Crystal record: ScWN3 (R3c)

This crystal was modelled from YWN3 (R3c) by replacing Y by Sc.

How was it computed?
Our DFT code relaxed the cell in r2SCAN, with our DFT code's soft PAW datasets, plane waves to 500 eV, Gaussian smearing of 0.02 eV. That geometry also served for the hybrid HSE06 (our DFT code). A copy was also relaxed with PBEsol (our DFT code) and the machine-learned potential SevenNet-0.

Computing times, on virtual CPUs of a shared AMD EPYC server
Method | k-points | One run
r2SCAN (our DFT code) | 5×5×5 | 24 s on 1 CPU
PBEsol (our DFT code) | 5×5×5 | 13 s on 1 CPU
SCAN (GPAW) | 5×5×5 | not given
MVS (VASP) | 5×5×5 | not given
HSE06 (our DFT code) | 3×3×3 | 30 s on 1 CPU
DD-r2SCANH (our DFT code) | 3×3×3 | 40 s on 1 CPU
SevenNet-0 | n/a | under 1 s on 1 CPU
One run is the wall time to compute the 10-atom cell from scratch, at fixed geometry with those k-points, plus any analysis of its bands, orbitals and charges, which differs between methods. One run of DD-r2SCANH (our DFT code) leaves out the run for its permittivity.

Spin-orbit coupling is left out of the properties listed below, though the crystal holds W.

Where are the atoms?
data_ScWN3
_symmetry_space_group_name_H-M 'R3c'
_symmetry_Int_Tables_number 161
_cell_length_a 5.318
_cell_length_b 5.318
_cell_length_c 14.16
_cell_angle_alpha 90
_cell_angle_beta 90
_cell_angle_gamma 120
loop_
_atom_site_label
_atom_site_fract_x
_atom_site_fract_y
_atom_site_fract_z
N1 0.0546 0.3402 0.2958
Sc1 0 0 0.0175
W1 0 0 0.2383

Sc has 6 N at 2.19 to 2.27 Å; W has 6 N at 1.87 to 2.24 Å.

What does the calculation predict?
Property | r2SCAN | HSE06 | PBEsol | SevenNet-0
Band gap (eV) | 1.81 | 2.45 | 1.42 | n/a
Formation energy (eV/atom) | −1.113 | n/a | −1.029 | −0.999
Volume per atom (Å³) | 11.56 | n/a | 11.35 | 11.65
Mean static permittivity | 67.1 | n/a | 81.2 | n/a
Harmonic-mean electron mass (m_e) | 0.599 | n/a | 0.560 | n/a
Mean electronic permittivity | 11.29 | n/a | 13.80 | n/a
Highest TO phonon at Γ (cm⁻¹) | 961 | n/a | 947 | 661

In r2SCAN the gap is nearly direct; the valence edge is mainly N p; the conduction edge is mainly W d and Sc d.

What is known of its stability?
At 0 K, r2SCAN finds no imaginary vibration at the zone centre, though PBEsol finds it unstable against strain.